Relaxed structures: SnGe5Se12

A uniaxial stress strained SnGe5Se12 along [100]. Positive strain is tensile. Indices refer to the conventional cell of the ordered crystal (C2). The atoms and the rest of the lattice relaxed, so that the only stress is the imposed one.

SnGe5Se12 (C2), relaxed in r2SCAN (VASP):
{"group": "C2", "cell": {"a": 12.427, "b": 7.414, "c": 13.617, "beta": 116.92}, "sites": [["Ge", "2b", 0, 0.2496, 0.5], ["Ge", "4c", 0.0166, 0.9992, 0.2792], ["Ge", "4c", 0.2438, 0.7467, 0.2262], ["Se", "4c", 0.0286, 0.2204, 0.1589], ["Se", "4c", 0.069, 0.7016, 0.2515], ["Se", "4c", 0.1163, 0.4517, 0.6453], ["Se", "4c", 0.1425, 0.0877, 0.4626], ["Se", "4c", 0.185, 0.9447, 0.7541], ["Se", "4c", 0.1995, 0.8494, 0.0477], ["Sn", "2a", 0, 0.0091, 0]]}

SnGe5Se12 (C2), -1% uniaxial strain along [100], relaxed in r2SCAN (VASP):
{"group": "C2", "cell": {"a": 12.322, "b": 7.482, "c": 13.595, "beta": 116.67}, "sites": [["Ge", "2b", 0, 0.2485, 0.5], ["Ge", "4c", 0.017, 0.9999, 0.2794], ["Ge", "4c", 0.244, 0.7472, 0.226], ["Se", "4c", 0.0294, 0.2179, 0.1586], ["Se", "4c", 0.0673, 0.7042, 0.2508], ["Se", "4c", 0.1156, 0.4495, 0.6451], ["Se", "4c", 0.1438, 0.0879, 0.4626], ["Se", "4c", 0.186, 0.9473, 0.7534], ["Se", "4c", 0.201, 0.8488, 0.0477], ["Sn", "2a", 0, 0.0072, 0]]}

SnGe5Se12 (C2), -1% uniaxial strain along [100], relaxed in PBEsol (GPAW):
{"group": "C2", "cell": {"a": 12.23, "b": 7.206, "c": 13.449, "beta": 116.71}, "sites": [["Ge", "2b", 0, 0.2484, 0.5], ["Ge", "4c", 0.0204, 0.9991, 0.2807], ["Ge", "4c", 0.2466, 0.745, 0.2229], ["Se", "4c", 0.026, 0.2333, 0.1582], ["Se", "4c", 0.0686, 0.6933, 0.2467], ["Se", "4c", 0.1141, 0.4593, 0.6472], ["Se", "4c", 0.1496, 0.0834, 0.4674], ["Se", "4c", 0.1833, 0.9331, 0.753], ["Se", "4c", 0.2049, 0.8552, 0.0436], ["Sn", "2a", 0, 0.0093, 0]]}

SnGe5Se12 (C2), +1% uniaxial strain along [100], relaxed in r2SCAN (VASP):
{"group": "C2", "cell": {"a": 12.571, "b": 7.341, "c": 13.643, "beta": 117.24}, "sites": [["Ge", "2b", 0, 0.2508, 0.5], ["Ge", "4c", 0.0159, 0.9987, 0.2787], ["Ge", "4c", 0.2436, 0.7461, 0.2267], ["Se", "4c", 0.0279, 0.2229, 0.1592], ["Se", "4c", 0.0712, 0.699, 0.2527], ["Se", "4c", 0.1169, 0.4541, 0.6456], ["Se", "4c", 0.1406, 0.0874, 0.4627], ["Se", "4c", 0.1839, 0.9419, 0.7551], ["Se", "4c", 0.1974, 0.8495, 0.0477], ["Sn", "2a", 0, 0.011, 0]]}

SnGe5Se12 (C2), +1% uniaxial strain along [100], relaxed in PBEsol (GPAW):
{"group": "C2", "cell": {"a": 12.477, "b": 7.114, "c": 13.475, "beta": 117.33}, "sites": [["Ge", "2b", 0, 0.252, 0.5], ["Ge", "4c", 0.021, 0.9982, 0.2811], ["Ge", "4c", 0.2467, 0.7447, 0.2231], ["Se", "4c", 0.029, 0.2359, 0.1603], ["Se", "4c", 0.0752, 0.6892, 0.2519], ["Se", "4c", 0.1137, 0.4635, 0.649], ["Se", "4c", 0.147, 0.0841, 0.4691], ["Se", "4c", 0.1805, 0.93, 0.7559], ["Se", "4c", 0.1992, 0.8525, 0.0415], ["Sn", "2a", 0, 0.0129, 0]]}

SnGe5Se12 (C2), +2% uniaxial strain along [100], relaxed in r2SCAN (VASP):
{"group": "C2", "cell": {"a": 12.695, "b": 7.285, "c": 13.662, "beta": 117.52}, "sites": [["Ge", "2b", 0, 0.2521, 0.5], ["Ge", "4c", 0.0159, 0.9981, 0.2785], ["Ge", "4c", 0.2437, 0.7456, 0.2268], ["Se", "4c", 0.0278, 0.2249, 0.1595], ["Se", "4c", 0.0735, 0.697, 0.2538], ["Se", "4c", 0.1171, 0.4561, 0.6461], ["Se", "4c", 0.1392, 0.0873, 0.463], ["Se", "4c", 0.1827, 0.9399, 0.7561], ["Se", "4c", 0.1956, 0.8495, 0.0473], ["Sn", "2a", 0, 0.0123, 0]]}

SnGe5Se12 (C2), +2% uniaxial strain along [100], relaxed in PBEsol (GPAW):
{"group": "C2", "cell": {"a": 12.601, "b": 7.073, "c": 13.484, "beta": 117.62}, "sites": [["Ge", "2b", 0, 0.2539, 0.5], ["Ge", "4c", 0.0219, 0.9979, 0.2815], ["Ge", "4c", 0.2472, 0.7446, 0.2231], ["Se", "4c", 0.0313, 0.237, 0.1615], ["Se", "4c", 0.0787, 0.6877, 0.2544], ["Se", "4c", 0.1131, 0.4656, 0.6501], ["Se", "4c", 0.1461, 0.0845, 0.4702], ["Se", "4c", 0.1788, 0.9289, 0.7573], ["Se", "4c", 0.1963, 0.8505, 0.04], ["Sn", "2a", 0, 0.014, 0]]}

SnGe5Se12 (C2), +2% uniaxial strain along [100], other dimensions held, relaxed in r2SCAN (VASP):
{"group": "C2", "cell": {"a": 12.695, "b": 7.389, "c": 13.677, "beta": 117.42}, "sites": [["Ge", "2b", 0, 0.2503, 0.5], ["Ge", "4c", 0.0149, 0.9988, 0.2781], ["Ge", "4c", 0.2431, 0.7463, 0.2271], ["Se", "4c", 0.0278, 0.2213, 0.1592], ["Se", "4c", 0.0722, 0.7009, 0.2538], ["Se", "4c", 0.1167, 0.452, 0.6457], ["Se", "4c", 0.1384, 0.087, 0.4621], ["Se", "4c", 0.1841, 0.944, 0.7562], ["Se", "4c", 0.1956, 0.8498, 0.0481], ["Sn", "2a", 0, 0.0111, 0]]}

SnGe5Se12 (C2), +2% uniaxial strain along [100], other dimensions held, relaxed in PBEsol (GPAW):
{"group": "C2", "cell": {"a": 12.601, "b": 7.155, "c": 13.516, "beta": 117.5}, "sites": [["Ge", "2b", 0, 0.2523, 0.5], ["Ge", "4c", 0.0202, 0.9983, 0.2807], ["Ge", "4c", 0.2462, 0.7449, 0.2237], ["Se", "4c", 0.0301, 0.234, 0.1608], ["Se", "4c", 0.0766, 0.6909, 0.2538], ["Se", "4c", 0.1133, 0.4617, 0.6494], ["Se", "4c", 0.1449, 0.0842, 0.4687], ["Se", "4c", 0.1805, 0.9322, 0.757], ["Se", "4c", 0.1967, 0.8515, 0.0417], ["Sn", "2a", 0, 0.0136, 0]]}
